Relaxed structures from a DFT study of interstitial W in LiTaO3 (R3c)

They can include metastable forms and reference structures, such as a clean host or a free molecule. Learned potentials proposed many of the starting structures, and made any amorphous part.

A periodic cell (Li16O48Ta16W, charge +5, net moment 1 μB), relaxed in DD-RSH-CAM:
81
Lattice="5.1374 -8.8982 0 -5.1374 -8.8982 0 -5.1374 -2.9661 -9.201" pbc="T T T"
W 0.071 -11.812 -9.013
Ta -5.072 -14.815 -8.468
Li -2.58 -13.333 -8.476
Ta -7.481 -10.309 -8.484
Ta -2.661 -10.286 -8.493
Ta -5.108 -6.073 -8.533
O -4.531 -4.268 -7.653
O -4.153 -19.571 -7.618
O -1.479 -11.724 -7.618
O -4.029 -16.091 -7.52
O -6.687 -15.043 -7.512
O -1.593 -14.938 -7.519
O -4.352 -13.278 -7.525
O -6.613 -11.664 -7.504
O -4.153 -10.568 -7.48
O -7 -8.833 -7.491
O -1.893 -8.842 -7.539
O -4.082 -7.193 -7.482
Li -5.065 -17.746 -6.976
Li -7.622 -13.328 -6.981
Li -5.085 -8.87 -6.757
Li -2.502 -13.375 -6.412
Ta -2.52 -16.289 -6.163
Ta -5.039 -11.869 -6.159
Ta -2.498 -7.388 -6.191
Ta 0.046 -11.856 -6.024
O -3.545 -17.58 -5.235
O -6.066 -13.166 -5.21
O -0.937 -13.168 -5.155
O -3.427 -12.123 -5.176
O -5.642 -10.336 -5.22
O -0.599 -10.32 -5.216
O -3.512 -8.67 -5.223
O -6.014 -7.643 -5.242
O -0.879 -7.611 -5.204
O -3.108 -5.845 -5.229
O -3.438 -3.151 -5.211
O -3.089 -14.77 -5.145
Li -7.593 -10.308 -4.814
Li -5.045 -14.82 -4.695
Li -5.049 -5.987 -4.696
Li -2.571 -10.372 -4.624
Ta -5.041 -8.872 -3.903
Ta -0.005 -8.824 -3.918
Ta -2.429 -4.448 -3.939
Ta -2.518 -13.394 -3.78
O -1.566 -17.982 -2.952
O -4.151 -13.548 -2.857
O 1.039 -13.513 -2.901
O -1.872 -11.825 -2.873
O -4.04 -10.159 -2.921
O 1.036 -10.183 -2.946
O -1.562 -9.104 -2.878
O -4.461 -7.327 -2.932
O 0.671 -7.35 -2.909
O -1.495 -5.735 -2.902
O -1.851 -2.913 -2.919
O -1.505 -14.646 -2.798
Li -2.518 -16.314 -2.398
Li -5.05 -11.807 -2.398
Li -2.526 -7.418 -2.38
Li 0.052 -11.825 -2.253
Ta 2.548 -10.344 -1.823
Ta 0.208 -14.7 -1.686
Ta -2.478 -10.457 -1.632
Ta 0.046 -5.94 -1.645
O -0.479 -13.287 -0.608
O -3.549 -11.653 -0.602
O 1.68 -11.555 -0.586
O -0.9 -10.595 -0.594
O -3.285 -8.878 -0.584
O 2.085 -8.858 -0.604
O -0.939 -7.259 -0.623
O -3.414 -6.174 -0.613
O 1.699 -6.158 -0.629
O -0.595 -4.406 -0.601
O -0.838 -1.541 -0.571
O -0.773 -16.289 -0.526
Li 0.071 -8.956 -0.075
Li -2.425 -13.309 -0.037
Li 2.554 -13.299 -0.026

A periodic cell (Li16O48Ta16W, charge +4, net moment 2 μB), relaxed in DD-RSH-CAM:
81
Lattice="5.1374 -8.8982 0 -5.1374 -8.8982 0 -5.1374 -2.9661 -9.201" pbc="T T T"
Li -5.103 -20.71 -9.169
Ta -7.69 -10.414 -8.707
Ta -5.133 -14.809 -8.535
Ta -2.449 -10.304 -8.529
Ta -5.154 -5.825 -8.536
O -4.069 -19.488 -7.499
O -4.136 -16.115 -7.498
O -1.602 -15.065 -7.523
O -6.751 -14.998 -7.513
O -4.483 -13.26 -7.539
O -6.66 -11.588 -7.512
O -1.495 -11.593 -7.505
O -4.193 -10.437 -7.471
O -7.012 -8.892 -7.499
O -1.939 -8.777 -7.518
O -4.163 -7.258 -7.485
O -4.496 -4.386 -7.496
Li -7.709 -13.28 -6.961
Li -5.125 -17.842 -6.939
Li -2.483 -13.285 -6.919
W -5.069 -8.812 -6.702
Ta -2.668 -16.247 -6.237
Ta -5.088 -11.969 -6.228
Ta 0.036 -11.824 -6.175
Li -7.706 -10.387 -6.183
Ta -2.408 -7.294 -6.167
O -5.76 -10.235 -5.337
O -3.56 -8.667 -5.265
O -6.003 -7.686 -5.311
O -3.468 -17.656 -5.217
O -3.141 -14.773 -5.206
O -6.111 -13.111 -5.195
O -0.971 -13.112 -5.214
O -3.479 -12.066 -5.228
O -0.551 -10.275 -5.233
O -0.866 -7.582 -5.189
O -3.141 -5.833 -5.214
O -3.426 -3.064 -5.215
Li -2.5 -10.357 -4.672
Li -5.092 -5.87 -4.641
Li 0.047 -5.891 -4.489
Li 2.56 -10.331 -4.119
Ta -2.525 -13.313 -3.896
Ta 0.039 -8.877 -3.862
Ta -2.537 -4.384 -3.864
Ta -5.099 -8.878 -3.737
O -1.599 -17.982 -2.87
O -1.5 -14.615 -2.933
O -4.144 -13.55 -2.93
O 0.965 -13.532 -2.92
O -1.906 -11.795 -2.915
O -4.109 -10.208 -2.912
O 1.064 -10.138 -2.852
O -1.587 -9.12 -2.931
O -4.463 -7.351 -2.898
O 0.649 -7.329 -2.942
O -1.509 -5.665 -2.926
O -1.946 -2.852 -2.882
Li -2.471 -7.367 -2.471
Li -2.566 -16.241 -2.367
Li 0.043 -11.821 -2.386
Li -5.138 -11.885 -2.342
Ta 0.03 -14.753 -1.615
Ta -2.516 -10.425 -1.608
Ta 0.064 -5.874 -1.603
Ta 2.555 -10.338 -1.489
O -3.175 -8.852 -0.664
O -0.971 -7.205 -0.671
O -0.964 -16.067 -0.597
O -0.59 -13.258 -0.612
O 1.598 -11.665 -0.561
O -3.531 -11.649 -0.58
O -0.902 -10.578 -0.607
O -3.478 -6.096 -0.624
O 1.671 -6.13 -0.62
O -0.555 -4.355 -0.632
O -0.91 -1.643 -0.571
O 1.968 -8.823 -0.536
Li 0.022 -8.851 -0.072
Li -2.49 -4.425 -0.085
Li -2.552 -13.333 -0.041

A periodic cell (Li16O48Ta16W, charge +3, net moment 3 μB), relaxed in DD-RSH-CAM:
81
Lattice="5.1374 -8.8982 0 -5.1374 -8.8982 0 -5.1374 -2.9661 -9.201" pbc="T T T"
W 0.06 -11.86 -8.957
Ta -5.077 -14.821 -8.487
Li -2.585 -13.351 -8.48
Ta -7.543 -10.325 -8.487
Ta -2.586 -10.311 -8.527
Ta -5.084 -6.006 -8.517
O -4.151 -19.491 -7.557
O -1.526 -11.763 -7.568
O -4.436 -4.372 -7.552
O -4.035 -16.091 -7.527
O -6.693 -15.052 -7.525
O -1.592 -14.937 -7.519
O -4.362 -13.288 -7.536
O -6.619 -11.652 -7.503
O -4.129 -10.594 -7.514
O -1.884 -8.854 -7.523
O -7.009 -8.821 -7.505
O -4.071 -7.218 -7.507
Li -5.058 -17.747 -6.944
Li -7.607 -13.341 -6.929
Li -5.078 -8.89 -6.829
Li -2.47 -13.342 -6.418
Ta -2.51 -16.276 -6.176
Ta -5.046 -11.866 -6.18
Ta -2.501 -7.404 -6.204
Ta 0.066 -11.855 -6.063
O -3.534 -17.57 -5.237
O -3.091 -14.757 -5.171
O -6.079 -13.153 -5.231
O -0.937 -13.15 -5.155
O -3.431 -12.107 -5.186
O -5.643 -10.326 -5.236
O -0.584 -10.321 -5.215
O -3.51 -8.683 -5.224
O -6.009 -7.63 -5.241
O -0.877 -7.618 -5.217
O -3.105 -5.859 -5.238
O -3.435 -3.148 -5.193
Li -7.596 -10.316 -4.799
Li -5.055 -14.804 -4.668
Li -2.545 -10.375 -4.626
Li -5.057 -5.953 -4.637
Ta -5.042 -8.87 -3.905
Ta 0.02 -8.826 -3.913
Ta -2.477 -4.469 -3.915
Ta -2.521 -13.358 -3.787
O -1.573 -17.993 -2.97
O 1.039 -10.187 -2.959
O 1.032 -13.555 -2.92
O -4.153 -13.545 -2.865
O -1.88 -11.809 -2.878
O -4.047 -10.159 -2.923
O -1.557 -9.098 -2.897
O 0.684 -7.353 -2.907
O -4.456 -7.337 -2.938
O -1.487 -5.743 -2.909
O -1.851 -2.927 -2.928
O -1.504 -14.628 -2.847
Li -2.493 -16.302 -2.354
Li -5.049 -11.818 -2.367
Li 0.053 -11.864 -2.288
Li -2.525 -7.404 -2.338
Ta 2.577 -10.364 -1.808
Ta 0.134 -14.784 -1.614
Ta -2.485 -10.393 -1.608
Ta 0.041 -5.928 -1.612
O -0.894 -16.12 -0.611
O -0.497 -13.269 -0.629
O -3.554 -11.648 -0.627
O 1.651 -11.579 -0.602
O -0.892 -10.586 -0.596
O 2.069 -8.876 -0.614
O -3.155 -8.846 -0.608
O -0.934 -7.238 -0.609
O -3.41 -6.153 -0.621
O 1.688 -6.148 -0.618
O -0.576 -4.413 -0.589
O -0.939 -1.652 -0.593
Li 0.08 -8.916 -0.055
Li -2.463 -13.307 -0.04
Li -2.553 -4.413 -0.036

A periodic cell (Li16O48Ta16W, charge +2, net moment 2 μB), relaxed in DD-RSH-CAM:
81
Lattice="5.1374 -8.8982 0 -5.1374 -8.8982 0 -5.1374 -2.9661 -9.201" pbc="T T T"
Ta -7.684 -10.39 -8.705
Ta -5.117 -14.809 -8.547
Ta -2.489 -10.298 -8.511
Ta -5.104 -5.892 -8.493
O -4.077 -19.479 -7.501
O -4.111 -16.09 -7.509
O -1.606 -15.062 -7.545
O -6.745 -15.01 -7.532
O -4.514 -13.255 -7.539
O -6.676 -11.59 -7.524
O -1.492 -11.602 -7.525
O -4.15 -10.488 -7.47
O -7.016 -8.909 -7.457
O -1.907 -8.777 -7.537
O -4.151 -7.245 -7.457
O -4.488 -4.389 -7.505
Li -7.676 -13.3 -6.955
Li -5.101 -17.794 -6.945
Li -2.525 -13.301 -6.948
W -5.116 -8.872 -6.472
Ta -2.599 -16.245 -6.221
Ta -5.108 -11.909 -6.231
Ta 0.024 -11.829 -6.198
Li -7.746 -10.41 -6.172
Ta -2.437 -7.32 -6.189
O -3.467 -17.648 -5.225
O -3.182 -14.737 -5.234
O -6.119 -13.15 -5.228
O -0.987 -13.107 -5.226
O -3.504 -12.037 -5.216
O -5.934 -10.373 -5.218
O -0.549 -10.285 -5.237
O -3.433 -8.692 -5.189
O -0.851 -7.584 -5.218
O -6.065 -7.492 -5.186
O -3.141 -5.848 -5.218
O -3.44 -3.083 -5.233
Li -5.103 -14.791 -4.566
Li -2.48 -10.367 -4.603
Li -5.075 -5.834 -4.603
Li 2.609 -10.322 -4.114
Ta -2.546 -13.32 -3.916
Ta -5.105 -8.865 -3.867
Ta 0.052 -8.873 -3.88
Ta -2.52 -4.389 -3.89
O -1.614 -17.997 -2.856
O -1.524 -14.59 -2.923
O -4.159 -13.536 -2.926
O 0.97 -13.529 -2.949
O -1.91 -11.792 -2.938
O -4.084 -10.198 -2.922
O 1.063 -10.143 -2.877
O -1.57 -9.111 -2.934
O -4.472 -7.319 -2.901
O 0.662 -7.327 -2.944
O -1.513 -5.683 -2.927
O -1.941 -2.875 -2.886
Li -2.503 -7.384 -2.52
Li 0.053 -11.822 -2.352
Li -2.537 -16.266 -2.345
Li -5.131 -11.839 -2.333
Ta 0.039 -14.79 -1.645
Ta -2.544 -10.414 -1.639
Ta 0.061 -5.878 -1.609
Ta 2.608 -10.31 -1.51
O -3.173 -8.838 -0.659
O -0.961 -7.209 -0.662
O -0.971 -16.064 -0.612
O -0.572 -13.26 -0.633
O -3.53 -11.658 -0.589
O 1.596 -11.638 -0.583
O -0.92 -10.58 -0.624
O -3.467 -6.076 -0.614
O 1.674 -6.124 -0.63
O -0.56 -4.371 -0.627
O -0.902 -1.677 -0.568
O 1.971 -8.815 -0.546
Li 0.028 -8.88 -0.053
Li -2.505 -4.377 -0.064
Li -2.503 -13.33 -0.048
Li -5.12 -8.867 -0.016

A periodic cell (Li16O48Ta16W, charge +1, net moment 1 μB), relaxed in DD-RSH-CAM:
81
Lattice="5.1374 -8.8982 0 -5.1374 -8.8982 0 -5.1374 -2.9661 -9.201" pbc="T T T"
W -4.966 -3.021 -8.748
Ta -5.04 -5.752 -8.559
Ta -5.076 -14.818 -8.515
Li -2.594 -13.345 -8.496
Ta -7.715 -10.457 -8.498
Ta -2.554 -10.35 -8.534
O -4.378 -13.282 -7.562
O -4.038 -16.071 -7.546
O -6.666 -15.042 -7.524
O -1.568 -14.887 -7.541
O -1.574 -11.823 -7.531
O -6.653 -11.683 -7.504
O -4.131 -10.602 -7.529
O -1.883 -8.875 -7.52
O -7.058 -8.819 -7.515
O -4.021 -7.165 -7.523
O -4.2 -19.348 -7.374
O -4.258 -4.406 -7.328
Li -5.113 -8.858 -6.983
Li -5.089 -17.673 -6.876
Li -7.524 -13.362 -6.833
Li -2.439 -13.343 -6.427
Ta -2.46 -16.309 -6.263
Ta -2.57 -7.402 -6.26
Ta -5.052 -11.859 -6.197
Ta 0.08 -11.827 -6.063
O -5.667 -10.327 -5.257
O -5.986 -7.622 -5.262
O -3.531 -17.526 -5.235
O -3.082 -14.756 -5.2
O -6.089 -13.152 -5.239
O -3.455 -12.112 -5.198
O -0.62 -10.308 -5.159
O -3.514 -8.697 -5.234
O -0.882 -7.61 -5.246
O -3.087 -5.87 -5.202
O -0.948 -13.154 -5.131
O -3.429 -3.115 -5.104
Li -7.622 -10.283 -4.842
Li -5.056 -5.932 -4.655
Li -5.049 -14.809 -4.639
Li -2.539 -10.393 -4.637
Ta 0.004 -8.79 -3.952
Ta -5.045 -8.875 -3.931
Ta -2.495 -4.465 -3.904
Ta -2.522 -13.415 -3.823
O -1.586 -17.983 -3.007
O -4.058 -10.186 -2.964
O 1.04 -10.164 -2.965
O -4.143 -13.569 -2.883
O 1.025 -13.584 -2.899
O -1.875 -11.829 -2.919
O -1.575 -9.088 -2.907
O -4.46 -7.358 -2.939
O 0.655 -7.349 -2.902
O -1.49 -5.724 -2.885
O -1.83 -2.933 -2.901
O -1.517 -14.672 -2.832
Li -2.562 -16.311 -2.354
Li -5.029 -11.873 -2.348
Li 0.057 -11.874 -2.347
Li -2.504 -7.396 -2.31
Ta 2.576 -10.362 -1.837
Ta -2.465 -10.42 -1.676
Ta 0.105 -14.827 -1.595
Ta 0.006 -5.909 -1.541
O -3.516 -11.692 -0.679
O -3.155 -8.886 -0.682
O -0.518 -13.296 -0.63
O 1.663 -11.582 -0.618
O -0.882 -10.596 -0.637
O 2.057 -8.875 -0.625
O -0.955 -7.211 -0.584
O -3.429 -6.171 -0.627
O 1.716 -6.181 -0.616
O -0.527 -4.378 -0.59
O -0.938 -1.56 -0.634
O -0.828 -16.199 -0.547
Li 0.05 -8.874 -0.066
Li -2.529 -13.327 -0.039
Li -2.471 -4.452 -0.02

A periodic cell (Li16O48Ta16W), relaxed in DD-RSH-CAM:
81
Lattice="5.1374 -8.8982 0 -5.1374 -8.8982 0 -5.1374 -2.9661 -9.201" pbc="T T T"
Ta -7.61 -10.354 -8.528
Ta -2.652 -10.308 -8.529
Ta -5.163 -6.043 -8.533
Ta -5.14 -14.832 -8.348
O -4.206 -19.441 -7.617
O -1.617 -11.713 -7.61
O -4.452 -4.453 -7.595
O -1.624 -15.104 -7.514
O -6.658 -11.651 -7.519
O -4.213 -10.604 -7.504
O -7.083 -8.848 -7.503
O -1.995 -8.832 -7.522
O -4.122 -7.244 -7.499
O -4.155 -16.15 -7.433
O -6.771 -15.02 -7.432
O -4.486 -13.314 -7.439
Li -2.557 -13.389 -6.917
Li -7.665 -13.313 -6.911
Li -0.052 -8.888 -6.926
Li -5.139 -8.901 -6.842
Ta 0.004 -11.875 -6.558
Ta -2.582 -16.342 -6.14
Ta -5.109 -11.864 -6.138
Ta -2.59 -7.391 -6.137
O -0.942 -13.303 -5.316
O -0.801 -10.357 -5.332
O -3.405 -2.999 -5.337
O -3.594 -17.662 -5.194
O -3.167 -14.805 -5.21
O -6.154 -13.126 -5.213
O -3.461 -12.072 -5.191
O -5.708 -10.326 -5.182
O -3.605 -8.675 -5.175
O -6.096 -7.676 -5.174
O -0.972 -7.668 -5.207
O -3.224 -5.843 -5.197
Li -5.149 -14.828 -4.627
Li -7.597 -10.308 -4.605
Li -2.674 -10.327 -4.618
Li -5.135 -6.043 -4.622
W 0.019 -11.855 -4.056
Ta -0.073 -9.063 -3.954
Ta -2.684 -4.292 -3.953
Ta -2.42 -13.345 -3.94
Ta -5.14 -8.898 -3.827
O -1.635 -18.027 -2.882
O -1.552 -14.666 -2.897
O -4.137 -13.594 -2.925
O 0.79 -13.479 -2.864
O -1.805 -11.761 -2.878
O 1.02 -10.359 -2.871
O -4.115 -10.199 -2.884
O -1.655 -9.137 -2.901
O -4.521 -7.355 -2.889
O 0.564 -7.434 -2.911
O -1.592 -5.671 -2.904
O -1.93 -2.895 -2.902
Li -5.109 -11.911 -2.326
Li -2.549 -7.368 -2.333
Li 2.508 -7.425 -2.31
Ta -0.017 -5.947 -1.791
Li -0.003 -11.868 -1.675
Ta -0.01 -14.829 -1.535
Ta -2.559 -10.373 -1.538
Ta 2.573 -10.4 -1.531
O -1.027 -16.123 -0.61
O -3.556 -11.704 -0.635
O -3.182 -8.851 -0.609
O 1.923 -8.863 -0.637
O -1.034 -7.213 -0.638
O 1.61 -6.188 -0.635
O -3.503 -6.127 -0.629
O -0.585 -4.409 -0.631
O -0.931 -1.723 -0.601
O -0.613 -13.3 -0.525
O 1.554 -11.679 -0.524
O -0.938 -10.615 -0.528
Li -5.141 -8.893 -0.224
Li -0.007 -8.874 -0.01
Li -2.541 -4.459 -0.011
Li 2.548 -4.477 -0.013

A periodic cell (Li16O48Ta16W, charge +4), relaxed in DD-RSH-CAM:
81
Lattice="5.1374 -8.8982 0 -5.1374 -8.8982 0 -5.1374 -2.9661 -9.201" pbc="T T T"
Li -10.192 -11.843 -9.185
Ta -7.665 -10.372 -8.691
Ta -2.378 -10.306 -8.603
Ta -5.175 -5.805 -8.556
Ta -5.157 -14.812 -8.505
O -4.17 -7.216 -7.566
O -4.026 -19.441 -7.481
O -4.098 -16.128 -7.507
O -6.728 -15.007 -7.487
O -1.6 -15.031 -7.525
O -4.486 -13.254 -7.522
O -6.633 -11.573 -7.499
O -1.494 -11.576 -7.506
O -6.869 -8.852 -7.485
O -1.952 -8.786 -7.546
O -4.5 -4.344 -7.539
O -4.211 -10.345 -7.398
Li -7.724 -13.31 -6.984
Li -2.49 -13.265 -6.923
Li -0.02 -8.897 -6.894
W -4.928 -8.837 -6.621
Ta -2.641 -16.259 -6.264
Ta -5.12 -11.987 -6.197
Ta 0.049 -11.824 -6.184
Li -7.657 -10.353 -6.162
Ta -2.555 -7.36 -6.203
O -5.913 -7.711 -5.353
O -5.747 -10.271 -5.277
O -3.446 -17.647 -5.227
O -3.093 -14.794 -5.201
O -6.113 -13.156 -5.188
O -0.957 -13.098 -5.213
O -3.479 -12.073 -5.235
O -0.545 -10.286 -5.236
O -0.91 -7.63 -5.232
O -3.186 -5.857 -5.221
O -3.413 -3.074 -5.229
O -3.541 -8.728 -5.12
Li -2.464 -10.402 -4.624
Li -5.106 -5.873 -4.638
Li 0.016 -5.955 -4.537
Li 2.499 -10.349 -4.109
Ta -2.526 -13.31 -3.901
Ta -0.006 -8.844 -3.905
Ta -2.543 -4.401 -3.88
Ta -5.119 -8.922 -3.696
O 0.631 -7.305 -2.977
O -1.642 -17.974 -2.868
O -1.498 -14.609 -2.927
O -4.143 -13.541 -2.939
O 0.951 -13.531 -2.924
O -1.91 -11.782 -2.921
O 1.038 -10.115 -2.858
O -1.601 -9.12 -2.93
O -4.487 -7.37 -2.882
O -1.528 -5.674 -2.924
O -1.983 -2.865 -2.892
O -4.147 -10.231 -2.83
Li -2.592 -16.227 -2.456
Li -2.485 -7.38 -2.483
Li 0.041 -11.788 -2.384
Li -0.038 -2.999 -2.321
Ta 0.051 -14.724 -1.635
Ta -2.511 -10.421 -1.594
Ta 0.063 -5.867 -1.615
Ta 2.508 -10.333 -1.497
O -0.946 -7.197 -0.663
O -0.557 -4.334 -0.669
O -0.927 -16.098 -0.606
O -0.595 -13.277 -0.594
O 1.582 -11.665 -0.57
O -3.523 -11.635 -0.568
O -0.898 -10.59 -0.595
O -3.129 -8.829 -0.633
O -3.463 -6.081 -0.622
O 1.68 -6.14 -0.642
O -0.931 -1.63 -0.606
O 1.933 -8.823 -0.501
Li -0.004 -8.87 -0.093
Li -2.489 -4.391 -0.114
Li -2.579 -13.318 -0.03

A periodic cell (Li16O48Ta16W, charge +3, net moment 1 μB), relaxed in DD-RSH-CAM:
81
Lattice="5.1374 -8.8982 0 -5.1374 -8.8982 0 -5.1374 -2.9661 -9.201" pbc="T T T"
W 0.101 -11.855 -8.766
Ta -5.076 -14.82 -8.486
Li -2.599 -13.339 -8.471
Ta -7.49 -10.298 -8.485
Ta -2.636 -10.288 -8.537
Ta -5.107 -6.064 -8.548
O -1.601 -11.779 -7.589
O -4.069 -19.39 -7.52
O -4.031 -16.089 -7.526
O -6.694 -15.055 -7.525
O -1.596 -14.944 -7.526
O -4.367 -13.288 -7.531
O -6.61 -11.654 -7.507
O -4.149 -10.574 -7.51
O -1.89 -8.857 -7.531
O -6.955 -8.798 -7.512
O -4.077 -7.243 -7.522
O -4.439 -4.447 -7.547
Li -5.064 -17.715 -6.933
Li -7.587 -13.35 -6.9
Li -5.072 -8.881 -6.802
Li -2.478 -13.346 -6.412
Ta -2.505 -16.277 -6.173
Ta -5.05 -11.868 -6.167
Ta 0.064 -11.829 -6.162
Ta -2.506 -7.404 -6.206
O -3.528 -17.565 -5.234
O -3.087 -14.761 -5.17
O -6.08 -13.157 -5.232
O -0.959 -13.132 -5.162
O -3.44 -12.103 -5.179
O -5.651 -10.329 -5.225
O -0.594 -10.296 -5.226
O -3.514 -8.686 -5.224
O -6.005 -7.623 -5.231
O -0.883 -7.616 -5.223
O -3.11 -5.867 -5.238
O -3.43 -3.172 -5.215
Li -7.615 -10.327 -4.802
Li -5.056 -14.808 -4.678
Li -5.059 -5.929 -4.661
Li -2.544 -10.381 -4.643
Ta -5.042 -8.867 -3.902
Ta 0 -8.868 -3.936
Ta -2.511 -4.435 -3.936
Ta -2.467 -13.359 -3.808
O -1.57 -17.987 -2.964
O -4.129 -13.551 -2.888
O 1.03 -13.575 -2.896
O -1.885 -11.804 -2.854
O -4.048 -10.157 -2.917
O 1.053 -10.18 -2.949
O -1.566 -9.092 -2.874
O 0.673 -7.358 -2.936
O -4.451 -7.345 -2.924
O -1.488 -5.729 -2.933
O -1.851 -2.921 -2.917
O -1.499 -14.645 -2.825
Li -2.53 -16.315 -2.4
Li -5.03 -11.835 -2.413
Li -2.521 -7.377 -2.362
Li 0.064 -11.866 -2.291
Ta 2.597 -10.347 -1.793
Ta 0.042 -5.936 -1.691
Ta 0.136 -14.809 -1.595
Ta -2.5 -10.396 -1.603
O 1.703 -6.152 -0.651
O -0.493 -13.291 -0.615
O -3.564 -11.655 -0.631
O 1.654 -11.566 -0.597
O -0.91 -10.586 -0.585
O 2.054 -8.856 -0.63
O -0.924 -7.241 -0.639
O -3.392 -6.158 -0.631
O -0.588 -4.417 -0.631
O -0.804 -16.216 -0.521
O -3.239 -8.86 -0.528
O -0.921 -1.586 -0.53
Li 0.069 -8.926 -0.078
Li -2.566 -4.41 -0.052
Li -2.463 -13.301 -0.042

A periodic cell (Li16O48Ta16W, charge +6), relaxed in HSE06:
81
Lattice="5.1374 -8.8982 0 -5.1374 -8.8982 0 -5.1374 -2.9661 -9.201" pbc="T T T"
W 0.067 -11.85 -9.008
Ta -5.095 -14.806 -8.451
Li -2.625 -13.313 -8.471
Ta -7.49 -10.266 -8.455
Ta -2.672 -10.253 -8.494
Ta -5.098 -6.098 -8.488
O -4.206 -19.574 -7.615
O -1.433 -11.7 -7.621
O -4.52 -4.279 -7.62
O -4.049 -16.094 -7.51
O -6.725 -15.025 -7.508
O -1.61 -14.899 -7.514
O -4.353 -13.269 -7.507
O -6.644 -11.658 -7.498
O -4.161 -10.552 -7.472
O -6.981 -8.811 -7.464
O -1.881 -8.829 -7.529
O -4.107 -7.249 -7.468
Li -5.087 -17.738 -6.974
Li -7.634 -13.314 -6.957
Li -5.087 -8.881 -6.721
Li -2.537 -13.383 -6.404
Ta -2.514 -7.373 -6.171
Ta -2.54 -16.28 -6.147
Ta -5.05 -11.861 -6.149
Ta 0.03 -11.844 -5.985
O -3.562 -17.584 -5.221
O -6.078 -13.164 -5.199
O -3.433 -12.103 -5.16
O -5.662 -10.32 -5.215
O -0.647 -10.302 -5.205
O -3.519 -8.671 -5.205
O -6.027 -7.615 -5.223
O -0.881 -7.572 -5.193
O -3.138 -5.829 -5.221
O -3.437 -3.113 -5.19
O -3.132 -14.76 -5.131
O -0.948 -13.18 -5.137
Li -7.594 -10.29 -4.83
Li -5.072 -14.793 -4.684
Li -2.603 -10.358 -4.659
Li -5.059 -5.976 -4.675
Ta -5.063 -8.86 -3.891
Ta -0.043 -8.794 -3.917
Ta -2.443 -4.423 -3.925
Ta -2.54 -13.412 -3.778
O -1.608 -17.969 -2.952
O 0.961 -10.215 -2.954
O 1.017 -13.494 -2.89
O -1.85 -11.835 -2.855
O -4.063 -10.164 -2.906
O -1.602 -9.072 -2.853
O -4.462 -7.319 -2.917
O 0.666 -7.349 -2.884
O -1.515 -5.733 -2.892
O -1.854 -2.894 -2.886
O -1.529 -14.658 -2.783
O -4.177 -13.528 -2.846
Li -2.534 -16.302 -2.393
Li -5.068 -11.812 -2.428
Li -2.539 -7.381 -2.397
Li 0.041 -11.857 -2.217
Ta 2.456 -10.317 -1.855
Ta 0.193 -14.691 -1.676
Ta -2.47 -10.492 -1.669
Ta 0.021 -5.924 -1.633
O -0.508 -13.271 -0.601
O -3.574 -11.633 -0.58
O 1.667 -11.55 -0.582
O -0.924 -10.564 -0.574
O -3.404 -8.856 -0.565
O 2.057 -8.849 -0.594
O -0.966 -7.256 -0.607
O -3.429 -6.156 -0.584
O 1.694 -6.124 -0.619
O -0.625 -4.378 -0.594
O -0.775 -16.32 -0.536
O -0.808 -1.425 -0.55
Li -2.432 -13.293 -0.021
Li 2.541 -13.261 -0.041
Li 0.042 -8.933 -0.046

A periodic cell (Li16O48Ta16W, charge +6), relaxed in DD-RSH-CAM:
81
Lattice="5.1374 -8.8982 0 -5.1374 -8.8982 0 -5.1374 -2.9661 -9.201" pbc="T T T"
W 0.066 -11.847 -9.008
Ta -5.092 -14.807 -8.457
Li -2.636 -13.312 -8.469
Ta -7.497 -10.265 -8.46
Ta -2.671 -10.26 -8.495
Ta -5.096 -6.09 -8.489
O -4.202 -19.59 -7.614
O -1.417 -11.684 -7.622
O -4.536 -4.272 -7.618
O -4.045 -16.079 -7.507
O -6.71 -15.038 -7.503
O -1.602 -14.913 -7.514
O -4.371 -13.272 -7.507
O -6.638 -11.641 -7.498
O -4.146 -10.565 -7.465
O -7.005 -8.819 -7.458
O -1.902 -8.831 -7.528
O -4.102 -7.223 -7.459
Li -5.096 -17.731 -6.985
Li -7.621 -13.311 -6.969
Li -5.089 -8.879 -6.723
Li -2.54 -13.393 -6.399
Ta -5.05 -11.86 -6.151
Ta -2.514 -7.37 -6.171
Ta -2.543 -16.282 -6.147
Ta 0.033 -11.845 -5.981
O -3.567 -17.567 -5.215
O -6.084 -13.146 -5.192
O -3.442 -12.118 -5.164
O -5.648 -10.321 -5.215
O -0.629 -10.306 -5.197
O -3.528 -8.656 -5.204
O -6.037 -7.629 -5.223
O -0.894 -7.588 -5.186
O -3.12 -5.831 -5.215
O -3.447 -3.125 -5.183
O -3.117 -14.761 -5.13
O -0.956 -13.166 -5.137
Li -7.592 -10.287 -4.842
Li -5.073 -14.794 -4.7
Li -2.606 -10.359 -4.674
Li -5.056 -5.982 -4.69
Ta -5.063 -8.861 -3.891
Ta -0.045 -8.796 -3.915
Ta -2.442 -4.42 -3.925
Ta -2.537 -13.412 -3.78
O -1.598 -17.979 -2.943
O 1.028 -13.508 -2.885
O -4.061 -10.153 -2.906
O 0.969 -10.196 -2.942
O -1.594 -9.083 -2.85
O 0.647 -7.352 -2.879
O -4.475 -7.323 -2.915
O -1.507 -5.715 -2.888
O -1.869 -2.896 -2.879
O -1.523 -14.644 -2.783
O -4.162 -13.543 -2.843
O -1.872 -11.838 -2.849
Li -5.067 -11.816 -2.45
Li -2.533 -16.299 -2.414
Li -2.538 -7.38 -2.419
Li 0.036 -11.858 -2.228
Ta 2.459 -10.311 -1.854
Ta 0.2 -14.695 -1.681
Ta -2.477 -10.494 -1.671
Ta 0.023 -5.923 -1.637
O -0.489 -13.276 -0.602
O -3.579 -11.622 -0.58
O 1.669 -11.533 -0.574
O -0.937 -10.58 -0.575
O -3.408 -8.864 -0.553
O 2.068 -8.857 -0.585
O -0.973 -7.239 -0.6
O -3.436 -6.165 -0.587
O 1.686 -6.144 -0.616
O -0.604 -4.381 -0.586
O -0.77 -16.319 -0.524
O -0.809 -1.419 -0.532
Li 2.543 -13.256 -0.05
Li 0.033 -8.941 -0.058
Li -2.424 -13.296 -0.03
